Relaxed structures: IrNi2

In IrNi2, one Ni atom in 18 was replaced by Cu or Pt. All runs used one cell of 27 atoms, in which the atoms and the lattice relaxed.

IrNi2 (I4/mmm), relaxed in r2SCAN (our DFT code):
{"group": "I4/mmm", "cell": {"a": 2.63, "c": 10.24}, "sites": [["Ir", "2a", 0, 0, 0], ["Ni", "4e", 0, 0, 0.3293]]}

IrNi2 (I4/mmm), relaxed in optPBE-vdW (VASP):
{"group": "I4/mmm", "cell": {"a": 2.66, "c": 10.47}, "sites": [["Ir", "2a", 0, 0, 0], ["Ni", "4e", 0, 0, 0.3296]]}

Cu substituting for Ni in IrNi2 (I4/mmm), 1 in 18, relaxed in r2SCAN (our DFT code):
{"group": "I4mm", "cell": {"a": 7.891, "c": 10.273}, "sites": [["Cu", "2a", 0, 0, 0.3437], ["Ir", "2a", 0, 0, 0.6663], ["Ir", "8c", 0.1663, 0.1663, 0.1653], ["Ir", "8d", 0, 0.3342, 0.667], ["Ni", "2a", 0, 0, 0.9951], ["Ni", "8c", 0.167, 0.167, 0.8363], ["Ni", "8c", 0.1684, 0.1684, 0.4975], ["Ni", "8d", 0, 0.3331, 0.3372], ["Ni", "8d", 0, 0.3338, 0.9955]]}

Cu substituting for Ni in IrNi2 (I4/mmm), 1 in 18, relaxed in PBEsol (our DFT code):
{"group": "I4mm", "cell": {"a": 7.839, "c": 10.326}, "sites": [["Cu", "2a", 0, 0, 0.3433], ["Ir", "2a", 0, 0, 0.6659], ["Ir", "8c", 0.1663, 0.1663, 0.1656], ["Ir", "8d", 0, 0.334, 0.6668], ["Ni", "2a", 0, 0, 0.9958], ["Ni", "8c", 0.1669, 0.1669, 0.8358], ["Ni", "8c", 0.1685, 0.1685, 0.4977], ["Ni", "8d", 0, 0.3336, 0.9961], ["Ni", "8d", 0, 0.3336, 0.3367]]}

Cu substituting for Ni in IrNi2 (I4/mmm), 1 in 18, relaxed in optPBE-vdW (VASP):
{"group": "I4mm", "cell": {"a": 7.98, "c": 10.505}, "sites": [["Cu", "2a", 0, 0, 0.3438], ["Ir", "2a", 0, 0, 0.6661], ["Ir", "8c", 0.1662, 0.1662, 0.1653], ["Ir", "8d", 0, 0.3341, 0.6669], ["Ni", "2a", 0, 0, 0.9954], ["Ni", "8c", 0.1671, 0.1671, 0.8359], ["Ni", "8c", 0.1685, 0.1685, 0.4979], ["Ni", "8d", 0, 0.3332, 0.3369], ["Ni", "8d", 0, 0.3338, 0.9958]]}

Cu substituting for Ni in IrNi2 (I4/mmm), 1 in 18, relaxed in HSE06 (our DFT code):
{"group": "I4mm", "cell": {"a": 7.96, "c": 10.022}, "sites": [["Cu", "2a", 0, 0, 0.3449], ["Ir", "2a", 0, 0, 0.6664], ["Ir", "8c", 0.1658, 0.1658, 0.1643], ["Ir", "8d", 0, 0.3352, 0.6676], ["Ni", "2a", 0, 0, 0.9937], ["Ni", "8c", 0.1674, 0.1674, 0.836], ["Ni", "8c", 0.1683, 0.1683, 0.4983], ["Ni", "8d", 0, 0.3322, 0.3375], ["Ni", "8d", 0, 0.3338, 0.9951]]}

Pt substituting for Ni in IrNi2 (I4/mmm), 1 in 18, relaxed in r2SCAN (our DFT code):
{"group": "I4mm", "cell": {"a": 7.895, "c": 10.41}, "sites": [["Ir", "2a", 0, 0, 0.6673], ["Ir", "8c", 0.1681, 0.1681, 0.1631], ["Ir", "8d", 0, 0.3334, 0.6672], ["Ni", "2a", 0, 0, 0.9952], ["Ni", "8c", 0.1662, 0.1662, 0.8363], ["Ni", "8c", 0.1707, 0.1707, 0.4994], ["Ni", "8d", 0, 0.3337, 0.996], ["Ni", "8d", 0, 0.3353, 0.3362], ["Pt", "2a", 0, 0, 0.3444]]}

Pt substituting for Ni in IrNi2 (I4/mmm), 1 in 18, relaxed in PBEsol (our DFT code):
{"group": "I4mm", "cell": {"a": 7.845, "c": 10.451}, "sites": [["Ir", "2a", 0, 0, 0.6671], ["Ir", "8c", 0.1681, 0.1681, 0.1635], ["Ir", "8d", 0, 0.3334, 0.6671], ["Ni", "2a", 0, 0, 0.996], ["Ni", "8c", 0.1662, 0.1662, 0.8358], ["Ni", "8c", 0.1702, 0.1702, 0.4995], ["Ni", "8d", 0, 0.3335, 0.9966], ["Ni", "8d", 0, 0.3355, 0.3358], ["Pt", "2a", 0, 0, 0.3432]]}

Pt substituting for Ni in IrNi2 (I4/mmm), 1 in 18, relaxed in optPBE-vdW (VASP):
{"group": "I4mm", "cell": {"a": 7.989, "c": 10.623}, "sites": [["Ir", "2a", 0, 0, 0.6673], ["Ir", "8c", 0.1682, 0.1682, 0.1633], ["Ir", "8d", 0, 0.3333, 0.6672], ["Ni", "2a", 0, 0, 0.9958], ["Ni", "8c", 0.1662, 0.1662, 0.8361], ["Ni", "8c", 0.1703, 0.1703, 0.4994], ["Ni", "8d", 0, 0.3336, 0.9964], ["Ni", "8d", 0, 0.3356, 0.3359], ["Pt", "2a", 0, 0, 0.3436]]}

Pt substituting for Ni in IrNi2 (I4/mmm), 1 in 18, relaxed in HSE06 (our DFT code):
{"group": "I4mm", "cell": {"a": 7.962, "c": 10.15}, "sites": [["Ir", "2a", 0, 0, 0.6681], ["Ir", "8c", 0.1688, 0.1688, 0.1622], ["Ir", "8d", 0, 0.3332, 0.668], ["Ni", "2a", 0, 0, 0.996], ["Ni", "8c", 0.1663, 0.1663, 0.8373], ["Ni", "8c", 0.1702, 0.1702, 0.4989], ["Ni", "8d", 0, 0.3341, 0.3359], ["Ni", "8d", 0, 0.3343, 0.9957], ["Pt", "2a", 0, 0, 0.344]]}

Pt substituting for Ni in IrNi2 (I4/mmm), 1 in 18, relaxed in HISS (our DFT code):
{"group": "I4mm", "cell": {"a": 7.944, "c": 10.069}, "sites": [["Ir", "2a", 0, 0, 0.6684], ["Ir", "8c", 0.169, 0.169, 0.162], ["Ir", "8d", 0, 0.3333, 0.6683], ["Ni", "2a", 0, 0, 0.9967], ["Ni", "8c", 0.1664, 0.1664, 0.8369], ["Ni", "8c", 0.1701, 0.1701, 0.499], ["Ni", "8d", 0, 0.3341, 0.3356], ["Ni", "8d", 0, 0.3341, 0.996], ["Pt", "2a", 0, 0, 0.3442]]}
